Relaxed structures: MnNi2Sb

Films of MnNi2Sb with (110) faces were cut to different thicknesses. Each has the bulk's composition, and bare surfaces. The in-plane lattice was held at the bulk's, and all atoms relaxed.

MnNi2Sb (Fm-3m), spin-polarized, relaxed in LDA (VASP):
{"group": "Fm-3m", "cell": {"a": 5.903}, "sites": [["Mn", "4a", 0, 0, 0], ["Ni", "8c", 0.25, 0.25, 0.25], ["Sb", "4b", 0, 0, 0.5]]}

The (110) surface of MnNi2Sb (Fm-3m), 4.2 Å film, spin-polarized, relaxed in LDA (VASP):
8
Lattice="4.1737 0 0 0 5.9025 0 0 0 15.082" pbc="T T F"
Sb 2.087 0 6.234
Mn 2.087 2.951 6.543
Ni 0 1.567 6.709
Ni 0 4.336 6.709
Ni 2.087 1.385 8.373
Ni 2.087 4.518 8.373
Mn 0 0 8.539
Sb 0 2.951 8.848

The (110) surface of MnNi2Sb (Fm-3m), 6.2 Å film, spin-polarized, relaxed in LDA (VASP):
12
Lattice="4.1737 0 0 0 5.9025 0 0 0 17.1639" pbc="T T F"
Sb 2.087 0 6.282
Ni 0 1.481 6.629
Mn 2.087 2.951 6.613
Ni 0 4.421 6.629
Mn 0 0 8.582
Ni 2.087 1.309 8.582
Sb 0 2.951 8.582
Ni 2.087 4.594 8.582
Ni 0 1.481 10.535
Ni 0 4.421 10.535
Mn 2.087 2.951 10.551
Sb 2.087 0 10.882

The (110) surface of MnNi2Sb (Fm-3m), 8.3 Å film, spin-polarized, relaxed in LDA (VASP):
16
Lattice="4.1737 0 0 0 5.9025 0 0 0 19.2459" pbc="T T F"
Sb 2.087 0 6.029
Mn 2.087 2.951 6.564
Ni 0 1.297 6.815
Ni 0 4.605 6.815
Ni 2.087 1.281 8.36
Ni 2.087 4.621 8.36
Sb 0 2.951 8.627
Mn 0 0 8.872
Mn 2.087 2.951 10.374
Sb 2.087 0 10.619
Ni 0 1.67 10.886
Ni 0 4.233 10.886
Ni 2.087 1.654 12.431
Ni 2.087 4.248 12.431
Mn 0 0 12.682
Sb 0 2.951 13.217
